Computed properties of Pr2ZnO4 (I4/mmm)

Pr2ZnO4 was built from Pr2CuO4 (I4/mmm) by replacing Cu by Zn.

How was it computed?
PBEsol: plane-wave DFT (VASP), gave the structure
CHGNet 0.3.0: machine-learned potential, relaxed for itself

Computing times, on virtual CPUs of a shared server
Method | k-points | Work | Runs | Total CPU time
PBEsol (VASP) | 10×10×10 | 5 cells of 7 atoms, relaxed | 38 | 9.9 h
CHGNet 0.3.0 | n/a | 5 cells of 7 atoms, relaxed, some with phonons and elastic constants | 63 | 0.3 min
This crystal was computed as one of a series. A total includes any relaxation, mostly from another method's geometry, and further runs for band edges, spin states, other properties or references, whose cells and meshes can differ.

A machine-learned potential finds that this structure, once disturbed, distorts and gains at least 14 meV per atom. PBEsol often misses the gap of magnetic compounds like this one. PBEsol: Without U the 4f levels lie too near the Fermi level. The density of states is a broadened average over interpolated bands, and can be 20% or more from the value at the Fermi level itself. The spins were started parallel, and another order may lie lower.

Where are the atoms?
data_Pr2ZnO4
_symmetry_space_group_name_H-M 'I4/mmm'
_symmetry_Int_Tables_number 139
_cell_length_a 3.963
_cell_length_b 3.963
_cell_length_c 11.822
_cell_angle_alpha 90
_cell_angle_beta 90
_cell_angle_gamma 90
loop_
_atom_site_label
_atom_site_fract_x
_atom_site_fract_y
_atom_site_fract_z
O1 0 0.5 0.25
O2 0 0.5 0
Zn1 0 0 0
Pr1 0 0 0.3521

What is known of its stability?
At 0 K, CHGNet 0.3.0 finds it unstable, with imaginary vibration in a supercell of 56 atoms (down to 263i cm⁻¹).

What does the calculation predict?
Property | PBEsol | CHGNet 0.3.0
Formation energy (eV/atom) | −2.825 | n/a
Spin moment per atom (μB) | 0.57 | n/a
Volume per atom (Å³) | 13.27 | 14.59
Bulk modulus (GPa) | n/a | 121
Density of states at E_F (states/eV per atom) | 1.85 | n/a

It has no band gap in PBEsol, and the states at the Fermi level are mainly Pr f.